Relaxed structures from a DFT study of Si on O's site in Ga2O3 (R-3c)

They can include metastable forms and reference structures, such as a clean host or a free molecule. Learned potentials proposed many of the starting structures, and made any amorphous part.

A periodic cell (Ga32O47Si, charge -2), relaxed in r2SCAN:
80
Lattice="-4.9855 -8.6352 0 -9.971 0 0 -4.9855 -2.8784 -8.9624" pbc="T T T"
Ga -14.956 -8.652 -8.677
Ga -9.986 -8.578 -8.699
Ga -7.474 -4.309 -8.7
Ga -12.473 -4.32 -8.643
O -9.041 -9.993 -8.014
O -14.241 -4.567 -7.963
O -11.612 -2.763 -7.959
O -13.966 -10.081 -7.853
O -11.728 -8.744 -7.893
O -14.216 -7.114 -7.854
O -9.213 -7.027 -7.86
O -6.519 -5.771 -7.904
O -9.196 -4.444 -7.872
O -6.728 -2.739 -7.874
O -16.677 -8.716 -7.806
O -11.493 -5.752 -7.814
Ga -5.002 -2.836 -7.138
Ga -12.483 -7.225 -7.024
Ga -7.482 -7.115 -7.01
Ga -9.952 -2.901 -7.02
Ga -12.485 -10.073 -6.429
Ga -17.278 -9.828 -6.366
Ga -9.942 -5.801 -6.448
Ga -14.966 -5.739 -6.447
O -15.531 -10.167 -5.615
O -10.843 -10.075 -5.604
O -13.22 -8.535 -5.594
O -8.265 -8.334 -5.594
O -15.931 -7.195 -5.601
O -10.947 -7.199 -5.603
O -13.25 -6.067 -5.613
O -8.233 -5.864 -5.612
O -5.861 -4.318 -5.615
O -10.543 -4.235 -5.59
Si -13.39 -2.876 -5.588
O -8.431 -2.878 -5.603
Ga -12.291 -4.576 -4.856
Ga -9.98 -8.658 -4.759
Ga -14.929 -8.596 -4.758
Ga -7.499 -4.319 -4.783
Ga -12.469 -7.281 -4.193
Ga -7.498 -7.17 -4.181
Ga -9.956 -2.856 -4.182
Ga -4.996 -2.923 -4.051
O -6.507 -8.64 -3.392
O -9.23 -7.273 -3.352
O -11.697 -5.674 -3.4
O -8.98 -4.311 -3.357
O -11.504 -8.625 -3.306
O -14.197 -7.365 -3.346
O -6.743 -5.644 -3.318
O -6.727 -3.017 -3.334
O -9.198 -1.31 -3.333
O -4.058 -4.405 -3.187
O -11.61 -2.99 -3.24
O -4.274 -1.184 -3.236
Ga -2.503 -1.436 -2.564
Ga -5.005 -5.819 -2.507
Ga -9.973 -5.737 -2.531
Ga -7.474 -1.45 -2.507
Ga -12.502 -4.304 -1.977
Ga -14.958 -8.664 -1.945
Ga -9.975 -8.605 -1.898
Ga -7.477 -4.338 -1.949
O -5.772 -7.081 -1.178
O -13.233 -8.792 -1.113
O -8.227 -8.736 -1.098
O -10.752 -7.044 -1.113
O -13.403 -5.759 -1.121
O -8.473 -5.759 -1.123
O -10.747 -4.475 -1.132
O -5.772 -4.439 -1.067
O -8.227 -2.783 -1.148
O -3.267 -2.728 -1.132
O -5.983 -1.453 -1.12
O -10.967 -1.425 -1.118
Ga -12.503 -7.213 -0.266
Ga -7.477 -7.181 -0.297
Ga -9.974 -2.908 -0.34
Ga -4.991 -2.854 -0.299

A periodic cell (Ga32O47Si), relaxed in r2SCAN:
80
Lattice="-4.9855 -8.6352 0 -9.971 0 0 -4.9855 -2.8784 -8.9624" pbc="T T T"
Ga -12.511 -4.455 -8.766
Ga -10.06 -8.545 -8.725
Ga -7.499 -4.315 -8.703
Ga -14.993 -8.674 -8.628
O -9.136 -9.969 -8.094
O -14.248 -4.601 -7.957
O -11.759 -8.766 -7.855
O -9.23 -7.023 -7.859
O -6.527 -5.741 -7.862
O -9.224 -4.433 -7.873
O -6.764 -2.741 -7.88
O -14.006 -10.122 -7.845
O -16.726 -8.761 -7.762
O -14.234 -7.135 -7.824
O -11.498 -5.8 -7.839
O -11.825 -3.013 -7.692
Ga -5.041 -2.783 -7.16
Ga -12.497 -7.218 -6.997
Ga -7.503 -7.101 -7.032
Ga -9.936 -2.922 -6.949
Ga -12.466 -10.076 -6.429
Ga -9.956 -5.782 -6.428
Ga -14.947 -5.744 -6.435
Si -12.952 -3.004 -6.296
Ga -17.198 -9.629 -6.047
O -10.736 -10.195 -5.581
O -15.455 -10.13 -5.561
O -13.155 -8.536 -5.563
O -15.928 -7.193 -5.589
O -10.935 -7.201 -5.587
O -13.239 -6.024 -5.575
O -8.215 -5.837 -5.613
O -5.754 -4.213 -5.566
O -8.396 -2.87 -5.586
O -8.301 -8.256 -5.54
O -10.532 -4.224 -5.533
Ga -7.485 -4.315 -4.782
Ga -9.996 -8.646 -4.746
Ga -14.858 -8.549 -4.712
Ga -12.377 -4.441 -4.72
Ga -12.434 -7.223 -4.18
Ga -5.08 -2.922 -4.194
Ga -7.497 -7.138 -4.141
Ga -9.918 -2.859 -4.144
O -4.194 -1.369 -3.47
O -6.518 -8.643 -3.417
O -11.7 -5.646 -3.353
O -4.021 -4.296 -3.373
O -11.459 -8.637 -3.325
O -14.169 -7.33 -3.325
O -9.241 -7.314 -3.287
O -6.721 -5.606 -3.345
O -8.978 -4.326 -3.326
O -11.638 -3.005 -3.294
O -6.75 -3.005 -3.348
O -9.196 -1.287 -3.302
Ga -2.494 -1.437 -2.555
Ga -4.975 -5.751 -2.546
Ga -9.981 -5.74 -2.492
Ga -7.474 -1.438 -2.538
Ga -12.478 -4.28 -1.951
Ga -7.496 -4.347 -1.954
Ga -14.961 -8.638 -1.906
Ga -10.009 -8.598 -1.902
O -8.265 -8.773 -1.154
O -5.824 -7.06 -1.216
O -13.457 -5.698 -1.181
O -8.255 -2.796 -1.159
O -13.215 -8.784 -1.095
O -8.499 -5.77 -1.109
O -10.762 -4.483 -1.097
O -5.763 -4.423 -1.127
O -3.271 -2.731 -1.136
O -5.97 -1.452 -1.136
O -10.98 -1.434 -1.127
O -10.814 -7.096 -1.013
Ga -7.51 -7.201 -0.315
Ga -10.006 -2.919 -0.315
Ga -4.986 -2.859 -0.289
Ga -12.591 -7.149 -0.239

A periodic cell (Ga32O47Si, charge +2), relaxed in r2SCAN:
80
Lattice="-4.9855 -8.6352 0 -9.971 0 0 -4.9855 -2.8784 -8.9624" pbc="T T T"
Ga -14.996 -8.63 -8.672
Ga -10.041 -8.579 -8.728
Ga -12.475 -4.311 -8.658
Ga -7.525 -4.335 -8.591
O -9.13 -10.094 -7.99
O -16.767 -8.723 -7.891
O -14.235 -7.06 -7.88
O -9.234 -7.038 -7.89
O -9.249 -4.446 -7.869
O -11.71 -2.732 -7.926
O -14.057 -10.072 -7.81
O -11.741 -8.788 -7.837
O -11.51 -5.749 -7.847
O -6.48 -5.729 -7.835
O -14.171 -4.401 -7.758
O -6.823 -2.735 -7.842
Ga -12.486 -7.218 -7.057
Ga -5.11 -2.88 -7.124
Ga -7.494 -7.129 -7.038
Ga -10.03 -2.909 -7.01
Ga -17.722 -9.895 -6.706
Ga -9.951 -5.799 -6.456
Ga -12.491 -10.084 -6.412
Ga -14.973 -5.798 -6.442
O -8.335 -8.292 -5.682
O -10.655 -10.275 -5.621
O -13.239 -8.567 -5.571
O -15.935 -7.235 -5.612
O -10.99 -7.21 -5.621
O -13.267 -6.049 -5.639
O -8.203 -5.84 -5.636
O -10.595 -4.258 -5.603
O -5.665 -4.173 -5.604
O -8.424 -2.896 -5.592
O -15.744 -10.331 -5.399
Ga -12.437 -4.561 -4.973
Ga -9.982 -8.627 -4.844
Ga -7.461 -4.344 -4.788
Si -12.447 -2.308 -4.796
Ga -14.97 -8.651 -4.733
Ga -12.459 -7.281 -4.187
Ga -7.497 -7.19 -4.214
Ga -5.082 -3.012 -4.127
Ga -9.808 -2.901 -4.145
O -3.794 -1.598 -3.777
O -11.388 -8.713 -3.386
O -11.741 -5.624 -3.413
O -6.74 -5.628 -3.385
O -6.76 -3.021 -3.352
O -6.518 -8.612 -3.349
O -14.185 -7.352 -3.347
O -9.235 -7.39 -3.349
O -8.967 -4.355 -3.331
O -4.079 -4.352 -3.275
O -11.6 -2.781 -3.309
O -9.18 -1.303 -3.313
Ga -10.007 -5.751 -2.564
Ga -5.031 -5.798 -2.538
Ga -7.466 -1.452 -2.512
Ga -2.431 -1.327 -2.306
Ga -12.53 -4.317 -1.994
Ga -14.929 -8.612 -1.938
Ga -10.036 -8.53 -1.882
Ga -7.514 -4.336 -1.919
O -5.803 -7.064 -1.15
O -10.782 -6.996 -1.151
O -10.78 -4.415 -1.177
O -5.915 -1.442 -1.206
O -13.194 -8.777 -1.145
O -8.308 -8.745 -1.121
O -13.488 -5.755 -1.141
O -8.512 -5.768 -1.114
O -5.795 -4.434 -1.103
O -8.242 -2.74 -1.099
O -3.24 -2.721 -1.125
O -10.93 -1.357 -1.013
Ga -12.506 -7.187 -0.393
Ga -7.523 -7.175 -0.286
Ga -9.987 -2.89 -0.32
Ga -5 -2.865 -0.309

A periodic cell (Ga32O47Si, charge +4), relaxed in r2SCAN:
80
Lattice="-4.9855 -8.6352 0 -9.971 0 0 -4.9855 -2.8784 -8.9624" pbc="T T T"
Ga -14.955 -8.649 -8.656
Ga -9.994 -8.623 -8.637
Ga -7.478 -4.306 -8.643
O -13.979 -10.065 -7.828
O -8.956 -10.108 -7.785
O -16.701 -8.832 -7.83
O -11.707 -8.789 -7.825
O -14.219 -7.021 -7.841
O -9.228 -7.043 -7.833
O -6.442 -5.726 -7.821
O -11.717 -5.597 -7.755
O -9.234 -4.481 -7.836
O -6.768 -2.738 -7.82
O -11.747 -3.035 -7.659
O -13.887 -4.282 -7.597
Ga -12.493 -7.277 -7.039
Ga -7.451 -7.217 -7.012
Ga -9.887 -2.878 -7.014
Ga -5.087 -2.832 -7.038
Si -12.371 -4.393 -6.644
Ga -12.478 -10.061 -6.408
Ga -17.433 -10.043 -6.39
Ga -15.003 -5.781 -6.395
Ga -9.861 -5.833 -6.398
O -13.173 -5.725 -5.69
O -10.864 -4.339 -5.713
O -15.708 -10.254 -5.591
O -10.681 -10.231 -5.588
O -13.22 -8.464 -5.601
O -8.233 -8.507 -5.596
O -15.944 -7.21 -5.602
O -10.971 -7.183 -5.636
O -8.173 -5.901 -5.598
O -5.674 -4.141 -5.59
O -8.488 -2.89 -5.59
Ga -14.96 -8.611 -4.776
Ga -9.967 -8.606 -4.788
Ga -7.482 -4.324 -4.777
Ga -12.616 -3.998 -4.413
Ga -12.446 -7.106 -4.183
Ga -7.483 -7.176 -4.149
Ga -9.947 -2.824 -4.135
Ga -5.12 -2.829 -4.082
O -11.462 -8.584 -3.413
O -9.239 -7.302 -3.363
O -14.195 -7.241 -3.399
O -9.048 -4.32 -3.401
O -6.824 -2.991 -3.373
O -4.205 -1.315 -3.399
O -9.239 -1.233 -3.386
O -6.494 -8.604 -3.34
O -6.739 -5.581 -3.348
O -11.788 -5.531 -3.315
O -4.104 -4.2 -3.216
O -11.631 -2.926 -3.219
Ga -7.497 -1.358 -2.736
Ga -10.012 -5.739 -2.545
Ga -5.03 -5.749 -2.501
Ga -2.499 -1.369 -2.482
Ga -14.987 -8.594 -1.954
Ga -9.97 -8.596 -1.962
Ga -7.519 -4.317 -1.94
Ga -12.485 -4.316 -1.792
O -13.209 -8.682 -1.194
O -8.348 -2.735 -1.192
O -5.951 -1.464 -1.211
O -8.249 -8.76 -1.113
O -10.768 -7.101 -1.079
O -5.748 -7.04 -1.097
O -13.515 -5.718 -1.066
O -8.497 -5.747 -1.117
O -10.759 -4.508 -1.075
O -3.207 -2.712 -1.074
O -5.812 -4.388 -1.041
O -10.897 -1.387 -1.021
Ga -7.501 -7.18 -0.313
Ga -12.51 -7.122 -0.325
Ga -10.039 -2.947 -0.343
Ga -4.94 -2.853 -0.329
Ga -7.512 -1.428 -0.127

A periodic cell (Ga32O47Si, charge -1, atomic moments summing to 0.7 μB), relaxed in r2SCAN:
80
Lattice="-4.9855 -8.6352 0 -9.971 0 0 -4.9855 -2.8784 -8.9624" pbc="T T T"
Ga -14.958 -8.641 -8.668
Ga -10.007 -8.58 -8.705
Ga -12.474 -4.328 -8.668
Ga -7.488 -4.311 -8.705
O -9.069 -10.003 -8.029
O -13.974 -10.079 -7.856
O -11.734 -8.746 -7.868
O -9.224 -7.028 -7.86
O -6.514 -5.741 -7.873
O -14.237 -4.52 -7.919
O -9.204 -4.444 -7.87
O -11.628 -2.786 -7.948
O -6.761 -2.735 -7.88
O -16.691 -8.702 -7.818
O -14.216 -7.092 -7.841
O -11.495 -5.751 -7.819
Ga -5.047 -2.796 -7.149
Ga -12.483 -7.207 -7.012
Ga -7.496 -7.093 -7.016
Ga -9.958 -2.903 -7.018
Ga -12.498 -10.065 -6.427
Ga -9.958 -5.784 -6.442
Ga -14.96 -5.733 -6.428
Ga -17.218 -9.751 -6.336
Si -13.282 -2.894 -5.724
O -15.507 -10.141 -5.61
O -10.829 -10.135 -5.584
O -13.205 -8.521 -5.586
O -8.261 -8.328 -5.591
O -15.932 -7.189 -5.595
O -10.945 -7.199 -5.596
O -13.24 -6.028 -5.589
O -8.24 -5.862 -5.609
O -5.846 -4.276 -5.577
O -10.569 -4.228 -5.569
O -8.435 -2.879 -5.601
Ga -9.978 -8.656 -4.778
Ga -7.522 -4.327 -4.769
Ga -14.911 -8.58 -4.737
Ga -12.311 -4.543 -4.729
Ga -12.461 -7.272 -4.183
Ga -7.49 -7.172 -4.171
Ga -5.056 -2.958 -4.16
Ga -9.946 -2.856 -4.178
O -6.507 -8.648 -3.394
O -11.697 -5.687 -3.354
O -4.246 -1.292 -3.355
O -11.483 -8.643 -3.326
O -14.193 -7.35 -3.338
O -9.225 -7.311 -3.34
O -6.743 -5.639 -3.325
O -8.989 -4.321 -3.34
O -11.621 -3.008 -3.257
O -6.749 -3.022 -3.337
O -9.198 -1.307 -3.328
O -4.041 -4.366 -3.248
Ga -2.502 -1.447 -2.558
Ga -9.967 -5.759 -2.512
Ga -4.998 -5.789 -2.516
Ga -7.476 -1.451 -2.512
Ga -14.963 -8.652 -1.935
Ga -9.985 -8.625 -1.936
Ga -12.492 -4.305 -1.933
Ga -7.485 -4.33 -1.944
O -5.79 -7.074 -1.18
O -13.227 -8.787 -1.123
O -8.245 -8.755 -1.135
O -10.751 -7.057 -1.106
O -13.427 -5.753 -1.131
O -8.477 -5.756 -1.118
O -10.743 -4.464 -1.11
O -5.767 -4.439 -1.09
O -8.233 -2.774 -1.126
O -3.264 -2.733 -1.123
O -5.967 -1.459 -1.145
O -10.966 -1.429 -1.117
Ga -12.506 -7.213 -0.26
Ga -7.494 -7.187 -0.308
Ga -9.976 -2.893 -0.313
Ga -4.995 -2.859 -0.298

A periodic cell (Ga32O47Si, charge +1, atomic moments summing to 0.7 μB), relaxed in r2SCAN:
80
Lattice="-4.9855 -8.6352 0 -9.971 0 0 -4.9855 -2.8784 -8.9624" pbc="T T T"
Ga -14.97 -8.626 -8.693
Ga -9.976 -8.617 -8.652
Ga -12.471 -4.305 -8.64
Ga -7.484 -4.323 -8.598
O -13.97 -10.058 -7.884
O -14.22 -7.057 -7.891
O -9.212 -7.034 -7.873
O -6.477 -5.754 -7.855
O -9.217 -4.441 -7.874
O -11.671 -2.734 -7.881
O -6.759 -2.736 -7.851
O -9.008 -10.071 -7.841
O -11.711 -8.771 -7.845
O -16.694 -8.726 -7.847
O -11.498 -5.739 -7.824
O -14.164 -4.38 -7.717
Ga -12.474 -7.224 -7.05
Ga -7.486 -7.152 -7.018
Ga -9.945 -2.871 -7.042
Ga -5.059 -2.823 -7.038
Ga -17.365 -9.942 -6.489
Ga -9.943 -5.786 -6.47
Ga -12.48 -10.075 -6.425
Ga -14.981 -5.773 -6.45
O -15.512 -10.152 -5.664
O -10.731 -10.223 -5.622
O -13.181 -8.536 -5.579
O -8.267 -8.337 -5.646
O -15.929 -7.193 -5.598
O -10.954 -7.193 -5.604
O -13.272 -6.07 -5.647
O -8.232 -5.865 -5.625
O -10.601 -4.219 -5.625
O -5.801 -4.231 -5.625
O -8.418 -2.893 -5.618
Ga -12.371 -4.624 -5.001
Ga -14.922 -8.602 -4.765
Ga -9.96 -8.644 -4.827
Ga -7.55 -4.35 -4.772
Si -12.971 -2.48 -4.704
Ga -12.443 -7.283 -4.172
Ga -7.494 -7.197 -4.2
Ga -5.148 -3.149 -4.153
Ga -9.929 -2.832 -4.247
O -3.96 -1.417 -3.573
O -11.41 -8.694 -3.357
O -11.745 -5.621 -3.403
O -9.031 -4.292 -3.362
O -11.74 -2.735 -3.433
O -6.479 -8.59 -3.346
O -14.169 -7.354 -3.333
O -9.24 -7.352 -3.342
O -6.773 -5.634 -3.348
O -6.788 -3.036 -3.327
O -9.194 -1.313 -3.325
O -4.129 -4.413 -3.151
Ga -10.003 -5.731 -2.57
Ga -5.065 -5.842 -2.468
Ga -7.471 -1.45 -2.505
Ga -2.432 -1.294 -2.339
Ga -12.566 -4.35 -1.954
Ga -14.91 -8.635 -1.947
Ga -10.019 -8.543 -1.895
Ga -7.509 -4.32 -1.918
O -10.789 -4.41 -1.199
O -5.924 -1.438 -1.172
O -13.193 -8.778 -1.11
O -8.281 -8.733 -1.116
O -5.762 -7.092 -1.109
O -10.779 -7.008 -1.132
O -13.469 -5.79 -1.065
O -8.504 -5.749 -1.132
O -5.806 -4.454 -1.053
O -8.245 -2.733 -1.082
O -3.226 -2.721 -1.123
O -10.923 -1.387 -1.05
Ga -12.49 -7.203 -0.282
Ga -7.498 -7.166 -0.287
Ga -9.99 -2.901 -0.32
Ga -4.984 -2.878 -0.32

A periodic cell (Ga32O47Si, charge +3, atomic moments summing to 0.8 μB), relaxed in r2SCAN:
80
Lattice="-4.9855 -8.6352 0 -9.971 0 0 -4.9855 -2.8784 -8.9624" pbc="T T T"
Ga -10.006 -8.64 -8.677
Ga -12.47 -4.392 -8.712
Ga -15.004 -8.657 -8.645
Ga -7.5 -4.401 -8.489
O -9.101 -10.207 -7.975
O -11.638 -2.833 -7.967
O -16.772 -8.856 -7.866
O -14.02 -10.079 -7.816
O -11.718 -8.812 -7.849
O -14.224 -7.097 -7.846
O -9.212 -7.129 -7.8
O -11.482 -5.784 -7.849
O -6.486 -5.816 -7.8
O -14.187 -4.459 -7.815
O -9.24 -4.503 -7.823
O -6.82 -2.771 -7.835
Ga -5.127 -2.951 -7.096
Ga -7.47 -7.284 -6.993
Ga -12.465 -7.223 -7.038
Ga -9.946 -2.914 -7.031
Ga -17.629 -10.431 -6.768
Ga -12.451 -10.077 -6.425
Ga -14.956 -5.798 -6.421
Ga -9.973 -5.753 -6.411
O -10.644 -10.254 -5.625
O -13.123 -8.512 -5.591
O -15.937 -7.191 -5.555
O -10.94 -7.175 -5.591
O -13.228 -5.966 -5.611
O -8.234 -5.877 -5.596
O -5.728 -4.189 -5.621
O -10.715 -4.124 -5.612
O -8.471 -2.855 -5.601
O -15.716 -10.029 -5.467
O -8.19 -8.491 -5.462
Ga -12.552 -4.299 -4.923
Ga -10.009 -8.613 -4.79
Ga -14.807 -8.527 -4.785
Ga -7.495 -4.304 -4.778
Si -17.314 -9.928 -4.622
Ga -12.412 -7.15 -4.176
Ga -7.529 -7.091 -4.16
Ga -5.02 -2.964 -4.188
Ga -9.907 -2.85 -4.185
O -3.911 -1.437 -3.651
O -11.757 -2.665 -3.569
O -6.708 -8.76 -3.456
O -11.418 -8.655 -3.369
O -6.739 -5.595 -3.353
O -11.721 -5.529 -3.384
O -8.995 -4.293 -3.359
O -6.722 -3.011 -3.381
O -14.19 -7.346 -3.345
O -9.245 -7.332 -3.322
O -4.023 -4.328 -3.309
O -9.204 -1.274 -3.325
Ga -7.45 -1.455 -2.553
Ga -5.031 -5.789 -2.529
Ga -9.985 -5.713 -2.539
Ga -2.524 -1.456 -2.16
Ga -14.895 -8.676 -1.902
Ga -10.029 -8.549 -1.891
Ga -12.536 -4.405 -1.935
Ga -7.498 -4.332 -1.92
O -5.813 -7.143 -1.197
O -10.784 -4.413 -1.166
O -5.899 -1.482 -1.208
O -13.165 -8.805 -1.142
O -8.332 -8.786 -1.066
O -10.765 -7.005 -1.144
O -13.515 -5.806 -1.13
O -8.501 -5.76 -1.112
O -5.765 -4.484 -1.101
O -8.242 -2.76 -1.115
O -3.241 -2.825 -1.061
O -10.943 -1.421 -1.037
Ga -12.482 -7.2 -0.415
Ga -7.521 -7.199 -0.304
Ga -9.975 -2.924 -0.28
Ga -5.011 -2.921 -0.276

A periodic cell (Ga32O47Si, charge +6), relaxed in r2SCAN:
80
Lattice="-4.9855 -8.6352 0 -9.971 0 0 -4.9855 -2.8784 -8.9624" pbc="T T T"
Ga -14.91 -8.595 -8.755
Ga -9.969 -8.693 -8.714
Ga -12.427 -4.382 -8.677
Ga -7.449 -4.368 -8.449
O -8.995 -10.194 -7.978
O -16.671 -8.775 -7.991
O -9.102 -7.21 -7.864
O -14.184 -7.07 -7.853
O -11.544 -2.865 -7.888
O -13.955 -9.997 -7.844
O -11.666 -8.805 -7.849
O -11.415 -5.793 -7.822
O -6.418 -5.78 -7.81
O -9.209 -4.558 -7.752
O -14.13 -4.44 -7.792
O -6.773 -2.756 -7.776
Ga -9.807 -2.868 -7.234
Ga -12.454 -7.239 -7.065
Ga -7.35 -7.244 -7.068
Ga -5.023 -2.914 -7.065
Ga -17.406 -10.149 -6.924
Ga -9.857 -6.028 -6.591
Ga -12.433 -10.081 -6.417
Ga -14.928 -5.783 -6.43
O -10.672 -10.269 -5.587
O -8.174 -8.881 -5.552
O -13.166 -8.53 -5.603
O -15.958 -7.253 -5.591
O -10.926 -7.209 -5.614
O -8.214 -6.006 -5.634
O -13.206 -5.928 -5.604
O -5.708 -4.193 -5.599
O -8.642 -2.922 -5.632
O -15.919 -10.166 -5.505
O -13.144 -2.802 -5.537
Ga -14.871 -8.601 -4.812
Ga -10 -8.648 -4.808
Ga -7.508 -4.373 -4.825
Ga -12.683 -4.429 -4.656
Si -12.43 -1.497 -4.509
Ga -12.437 -7.232 -4.196
Ga -7.464 -7.164 -4.167
Ga -5.114 -2.923 -4.156
Ga -9.838 -2.793 -4.048
O -6.722 -8.86 -3.477
O -9.04 -4.365 -3.488
O -11.695 -2.816 -3.505
O -3.928 -1.491 -3.482
O -11.406 -8.676 -3.381
O -14.214 -7.356 -3.377
O -9.195 -7.408 -3.405
O -11.705 -5.561 -3.435
O -6.732 -5.621 -3.39
O -6.813 -3.031 -3.4
O -4.038 -4.281 -3.319
O -9.194 -1.228 -3.347
Ga -9.947 -5.771 -2.601
Ga -5.019 -5.791 -2.561
Ga -7.427 -1.453 -2.527
Ga -2.483 -1.416 -2.073
Ga -14.855 -8.648 -1.887
Ga -9.969 -8.593 -1.936
Ga -12.467 -4.367 -1.865
Ga -7.462 -4.338 -1.943
O -5.774 -7.13 -1.192
O -10.708 -7.024 -1.208
O -13.48 -5.798 -1.201
O -8.46 -5.77 -1.179
O -10.703 -4.402 -1.2
O -5.877 -1.481 -1.204
O -13.124 -8.817 -1.141
O -5.73 -4.495 -1.13
O -8.203 -2.761 -1.132
O -8.314 -8.774 -0.984
O -3.189 -2.812 -1.008
O -10.885 -1.395 -1.028
Ga -12.443 -7.19 -0.557
Ga -4.992 -2.929 -0.363
Ga -7.467 -7.174 -0.296
Ga -9.918 -2.889 -0.281

A periodic cell (Ga32O47Si, charge +5, atomic moments summing to 0.6 μB), relaxed in r2SCAN:
80
Lattice="-4.9855 -8.6352 0 -9.971 0 0 -4.9855 -2.8784 -8.9624" pbc="T T T"
Ga -9.974 -8.67 -8.714
Ga -14.925 -8.612 -8.739
Ga -12.433 -4.376 -8.69
Ga -7.457 -4.361 -8.448
O -9.011 -10.18 -7.983
O -16.696 -8.75 -7.979
O -11.682 -8.805 -7.858
O -14.197 -7.076 -7.861
O -11.442 -5.799 -7.851
O -11.573 -2.834 -7.912
O -13.978 -10.023 -7.831
O -9.162 -7.169 -7.82
O -6.43 -5.774 -7.807
O -9.216 -4.538 -7.769
O -14.13 -4.438 -7.791
O -6.771 -2.751 -7.784
Ga -9.855 -2.883 -7.174
Ga -12.464 -7.24 -7.062
Ga -7.403 -7.212 -7.065
Ga -5.026 -2.91 -7.067
Ga -17.429 -10.131 -6.918
Ga -9.936 -5.912 -6.501
Ga -12.439 -10.088 -6.419
Ga -14.93 -5.788 -6.424
O -10.675 -10.277 -5.593
O -13.182 -8.548 -5.603
O -15.967 -7.252 -5.595
O -10.948 -7.233 -5.612
O -13.213 -5.966 -5.612
O -8.225 -5.984 -5.619
O -5.709 -4.198 -5.611
O -8.608 -2.916 -5.623
O -15.931 -10.159 -5.51
O -8.183 -8.859 -5.54
O -13.164 -2.767 -5.53
Ga -10.011 -8.658 -4.809
Ga -14.883 -8.608 -4.808
Ga -12.429 -4.449 -4.815
Ga -7.49 -4.362 -4.807
Si -12.44 -1.487 -4.5
Ga -12.443 -7.24 -4.195
Ga -7.468 -7.158 -4.169
Ga -5.042 -2.968 -4.172
Ga -9.86 -2.834 -4.081
O -6.719 -8.845 -3.476
O -11.696 -2.761 -3.459
O -3.935 -1.481 -3.471
O -11.409 -8.685 -3.377
O -14.217 -7.372 -3.375
O -9.195 -7.41 -3.399
O -11.687 -5.615 -3.394
O -6.713 -5.626 -3.388
O -9.002 -4.357 -3.44
O -3.939 -4.328 -3.404
O -6.758 -3.039 -3.4
O -9.202 -1.258 -3.356
Ga -9.938 -5.78 -2.586
Ga -4.984 -5.773 -2.584
Ga -7.427 -1.472 -2.542
Ga -2.471 -1.434 -2.066
Ga -14.86 -8.649 -1.896
Ga -9.97 -8.606 -1.931
Ga -12.471 -4.366 -1.936
Ga -7.456 -4.341 -1.942
O -13.129 -8.816 -1.154
O -5.772 -7.126 -1.194
O -10.7 -7.037 -1.185
O -13.478 -5.787 -1.195
O -8.457 -5.775 -1.166
O -10.715 -4.406 -1.205
O -5.88 -1.486 -1.193
O -5.713 -4.488 -1.148
O -8.207 -2.762 -1.138
O -8.304 -8.777 -0.995
O -3.193 -2.827 -1.012
O -10.879 -1.389 -1.011
Ga -12.446 -7.19 -0.555
Ga -7.466 -7.18 -0.296
Ga -9.925 -2.901 -0.285
Ga -4.985 -2.93 -0.326

A periodic cell (Ga32O47Si, charge +4), relaxed in r2SCAN:
80
Lattice="-4.9855 -8.6352 0 -9.971 0 0 -4.9855 -2.8784 -8.9624" pbc="T T T"
Ga -9.941 -5.758 -8.889
Ga -14.93 -8.617 -8.668
Ga -9.941 -8.621 -8.711
Ga -12.449 -4.322 -8.703
Ga -7.47 -4.325 -8.737
O -13.952 -10.079 -7.897
O -8.938 -10.076 -7.918
O -16.687 -8.757 -7.891
O -11.653 -8.763 -7.868
O -14.157 -7.047 -7.87
O -6.482 -5.735 -7.891
O -14.17 -4.442 -7.894
O -11.684 -2.769 -7.873
O -6.768 -2.727 -7.946
O -9.192 -7.108 -7.78
O -11.48 -5.712 -7.786
O -9.13 -4.44 -7.794
Ga -5.03 -2.868 -7.42
Ga -12.432 -7.209 -7.026
Ga -7.413 -7.191 -7.024
Ga -9.933 -2.861 -7.032
Ga -17.397 -10.063 -6.504
Ga -12.436 -10.076 -6.483
Ga -14.896 -5.773 -6.48
Ga -9.902 -5.765 -6.252
O -10.529 -10.323 -5.683
O -5.6 -4.094 -5.68
O -15.693 -10.221 -5.638
O -8.205 -8.551 -5.613
O -13.154 -8.52 -5.624
O -15.895 -7.179 -5.639
O -10.924 -7.211 -5.585
O -13.188 -5.866 -5.611
O -8.145 -5.878 -5.581
O -10.661 -4.166 -5.606
O -8.374 -2.862 -5.609
Ga -12.395 -4.283 -4.87
Si -4.543 -2.931 -4.887
Ga -9.941 -8.652 -4.81
Ga -14.925 -8.634 -4.843
Ga -7.379 -4.272 -4.775
Ga -12.422 -7.196 -4.208
Ga -7.446 -7.176 -4.21
Ga -9.931 -2.88 -4.212
O -4.166 -1.664 -3.649
O -4.216 -4.173 -3.538
O -11.399 -8.674 -3.377
O -6.468 -8.609 -3.407
O -9.195 -7.38 -3.381
O -14.153 -7.339 -3.403
O -11.721 -5.585 -3.395
O -6.691 -5.59 -3.376
O -8.954 -4.312 -3.385
O -11.694 -3.033 -3.374
O -6.68 -2.947 -3.359
O -9.241 -1.295 -3.402
Ga -4.969 -5.827 -2.61
Ga -9.948 -5.746 -2.587
Ga -7.545 -1.398 -2.609
Ga -2.405 -1.415 -2.626
Ga -5.049 -2.871 -2.382
Ga -14.941 -8.629 -1.999
Ga -7.541 -4.327 -1.955
Ga -9.99 -8.507 -1.91
Ga -12.345 -4.339 -1.946
O -13.174 -8.769 -1.164
O -8.236 -8.822 -1.24
O -5.716 -7.044 -1.151
O -8.455 -5.777 -1.16
O -13.465 -5.711 -1.212
O -5.724 -4.295 -1.177
O -3.383 -2.827 -1.236
O -5.788 -1.5 -1.2
O -10.961 -1.441 -1.155
O -10.742 -7.006 -1.148
O -10.664 -4.441 -1.14
O -8.196 -2.711 -1.146
Ga -12.456 -7.167 -0.354
Ga -7.481 -7.198 -0.371
Ga -9.942 -2.875 -0.333
